Relaxed structures: Pt3Pd3Zn

One point defect at a time was put into Pt3Pd3Zn: Pt-on-Zn antisite; Pt vacancy; O interstitial. The perfect cell has 28 atoms. Its lattice was held, and the atoms relaxed.

Pt3Pd3Zn (P63/m), relaxed in r2SCAN:
{"group": "P6_3/m", "cell": {"a": 7.251, "c": 4.59}, "sites": [["Pd", "6h", 0.0908, 0.4732, 0.25], ["Pt", "6h", 0.0463, 0.2405, 0.75], ["Zn", "2d", "1/3", "2/3", 0.75]]}

Pt3Pd3Zn (P63/m), relaxed in PBEsol:
{"group": "P6_3/m", "cell": {"a": 7.213, "c": 4.547}, "sites": [["Pd", "6h", 0.091, 0.6176, 0.75], ["Pt", "6h", 0.0463, 0.8058, 0.25], ["Zn", "2c", "1/3", "2/3", 0.25]]}

A neutral Pt-on-Zn antisite in Pt3Pd3Zn (P63/m), 28-atom cell, relaxed in r2SCAN:
{"group": "P-6", "cell": {"a": 7.251, "c": 9.18}, "sites": [["Pd", "3j", 0.1464, 0.429, 0], ["Pd", "3k", 0.1397, 0.4259, 0.5], ["Pd", "6l", 0.0494, 0.8064, 0.2523], ["Pt", "1a", 0, 0, 0], ["Pt", "3j", 0.4288, 0.2833, 0], ["Pt", "3k", 0.4252, 0.2856, 0.5], ["Pt", "6l", 0.472, 0.0931, 0.2503], ["Zn", "1b", 0, 0, 0.5], ["Zn", "2h", "1/3", "2/3", 0.2511]]}

A neutral Pt-on-Zn antisite in Pt3Pd3Zn (P63/m), 28-atom cell, relaxed in PBEsol:
{"group": "P-6", "cell": {"a": 7.213, "c": 9.095}, "sites": [["Pd", "3j", 0.1455, 0.4288, 0], ["Pd", "3k", 0.14, 0.4257, 0.5], ["Pd", "6l", 0.0492, 0.8069, 0.2521], ["Pt", "1a", 0, 0, 0], ["Pt", "3j", 0.4284, 0.2841, 0], ["Pt", "3k", 0.4256, 0.286, 0.5], ["Pt", "6l", 0.4724, 0.093, 0.2503], ["Zn", "1b", 0, 0, 0.5], ["Zn", "2h", "1/3", "2/3", 0.2509]]}

A neutral Pt vacancy in Pt3Pd3Zn (P63/m), 28-atom cell, relaxed in r2SCAN:
27
Lattice="7.2508 0 0 -3.6254 6.2794 0 0 0 9.1795" pbc="T T T"
Pd 3.086 0.44 1.147
Pt 0.565 1.374 1.147
Pd 5.243 2.419 1.147
Pd 2.625 3.275 1.147
Zn 0.027 4.119 1.147
Pt 2.145 5.932 1.147
Pt 1.567 0.299 3.418
Pt 6.202 1.233 3.421
Zn 3.635 2.109 3.429
Pd 1.058 2.97 3.418
Pd -1.593 3.929 3.366
Pt 3.1 4.772 3.405
Pd 0.527 5.713 3.433
Pd 3.066 0.598 5.737
Pt 0.503 1.543 5.737
Pd 5.177 2.428 5.737
Pd 2.53 3.357 5.737
Zn -0.036 4.21 5.737
Pt -2.606 5.08 5.737
Pt 2.021 6.029 5.737
Zn 3.635 2.109 8.045
Pd 0.527 5.713 8.042
Pt 1.567 0.299 8.056
Pt 6.202 1.233 8.053
Pd 1.058 2.97 8.057
Pd -1.593 3.929 8.108
Pt 3.1 4.772 8.069

A neutral Pt vacancy in Pt3Pd3Zn (P63/m), 28-atom cell, relaxed in PBEsol:
27
Lattice="7.2131 0 0 -3.6065 6.2467 0 0 0 9.0946" pbc="T T T"
Pd 3.07 0.478 1.137
Pt 0.556 1.391 1.137
Pd 5.203 2.41 1.137
Pd 2.605 3.28 1.137
Zn 0.007 4.119 1.137
Pt 2.114 5.919 1.137
Pd -1.584 3.902 3.345
Pt 1.558 0.29 3.384
Pt 6.174 1.223 3.392
Zn 3.614 2.095 3.4
Pd 1.052 2.954 3.388
Pt 3.083 4.75 3.375
Pd 0.522 5.68 3.398
Pd 3.06 0.582 5.684
Pt 0.513 1.52 5.684
Pd 5.157 2.405 5.684
Pd 2.528 3.323 5.684
Zn -0.026 4.177 5.684
Pt -2.588 5.043 5.684
Pt 2.023 5.984 5.684
Pt 1.558 0.29 7.984
Pt 6.174 1.223 7.976
Zn 3.614 2.095 7.969
Pd 1.052 2.954 7.98
Pd -1.584 3.902 8.023
Pt 3.083 4.75 7.993
Pd 0.522 5.68 7.97

A neutral O interstitial in Pt3Pd3Zn (P63/m), 28-atom cell, relaxed in r2SCAN:
{"group": "P3", "cell": {"a": 7.251, "c": 9.18}, "sites": [["O", "1b", "1/3", "2/3", 0.3182], ["Pd", "3d", 0.0464, 0.6117, 0.3771], ["Pd", "3d", 0.086, 0.6146, 0.8773], ["Pd", "3d", 0.4712, 0.0929, 0.1257], ["Pd", "3d", 0.4719, 0.0921, 0.6287], ["Pt", "3d", 0.0456, 0.8063, 0.1251], ["Pt", "3d", 0.05, 0.8074, 0.6295], ["Pt", "3d", 0.235, 0.0295, 0.3785], ["Pt", "3d", 0.2397, 0.0457, 0.8768], ["Zn", "1b", "1/3", "2/3", 0.1008], ["Zn", "1b", "1/3", "2/3", 0.645], ["Zn", "1c", "2/3", "1/3", 0.3782], ["Zn", "1c", "2/3", "1/3", 0.8768]]}

A neutral O interstitial in Pt3Pd3Zn (P63/m), 28-atom cell, relaxed in PBEsol:
{"group": "P3", "cell": {"a": 7.213, "c": 9.095}, "sites": [["O", "1b", "1/3", "2/3", 0.3161], ["Pd", "3d", 0.0481, 0.6112, 0.3784], ["Pd", "3d", 0.086, 0.6148, 0.8766], ["Pd", "3d", 0.4717, 0.0925, 0.126], ["Pd", "3d", 0.4721, 0.0924, 0.6289], ["Pt", "3d", 0.045, 0.8059, 0.1258], ["Pt", "3d", 0.0488, 0.8073, 0.6298], ["Pt", "3d", 0.2346, 0.0298, 0.3786], ["Pt", "3d", 0.2395, 0.0453, 0.8773], ["Zn", "1b", "1/3", "2/3", 0.0982], ["Zn", "1b", "1/3", "2/3", 0.6416], ["Zn", "1c", "2/3", "1/3", 0.3775], ["Zn", "1c", "2/3", "1/3", 0.8776]]}
